Relaxed structures: In2Ga3N5

The amount of Sn in In2Ga3N5 was varied, by putting it in place of one In atom (site 1 of 2) in cells of 40 and 20 atoms. In each cell the atoms and the lattice relaxed.

Sn substituting for In (site 1 of 2) in In2Ga3N5 (R3m), 12.5% Sn, relaxed in PBEsol:
{"group": "R3m", "cell": {"a": 6.623, "c": 41.058}, "sites": [["Ga", "3a", 0, 0, 0.1003], ["Ga", "3a", 0, 0, 0.4958], ["Ga", "3a", 0, 0, 0.7044], ["Ga", "9b", 0.0003, 0.5001, 0.7047], ["Ga", "9b", 0.001, 0.5005, 0.4954], ["Ga", "9b", 0.1667, 0.3334, 0.4334], ["In", "3a", 0, 0, 0.3044], ["In", "9b", 0.1672, 0.3343, 0.637], ["In", "9b", 0.1677, 0.3355, 0.2312], ["N", "3a", 0, 0, 0.1483], ["N", "3a", 0, 0, 0.3571], ["N", "3a", 0, 0, 0.5427], ["N", "3a", 0, 0, 0.752], ["N", "3a", 0, 0, 0.9467], ["N", "9b", 0.0006, 0.5003, 0.7523], ["N", "9b", 0.0008, 0.5004, 0.9494], ["N", "9b", 0.0052, 0.5026, 0.543], ["N", "9b", 0.1668, 0.3335, 0.4811], ["N", "9b", 0.1671, 0.3343, 0.6899], ["Sn", "3a", 0, 0, 0.8963]]}

Sn substituting for In (site 1 of 2) in In2Ga3N5 (R3m), 25% Sn, spin-polarized, relaxed in PBEsol:
20
Lattice="3.3075 0 0 -1.6538 -2.8644 0 0 -1.9096 -27.5161" pbc="T T T"
Ga 0 -1.91 -27.369
N 1.654 -2.864 -26.76
Ga 1.654 -2.864 -24.815
N 0 -3.819 -24.202
Ga 0 -3.819 -22.258
N 0 -1.91 -21.649
In 0 -1.91 -19.486
N 1.654 -2.864 -18.574
Sn 1.654 -2.864 -16.449
N 0 -3.819 -15.475
Ga 1.654 -0.955 -13.501
N 0 -1.91 -12.921
Ga 0 -1.91 -10.954
N 1.654 -2.864 -10.365
Ga 1.654 -2.864 -8.402
N 1.654 -0.955 -7.812
In 1.654 -0.955 -5.63
N 0 -1.91 -4.77
In 0 -1.91 -2.629
N 1.654 -2.864 -1.776
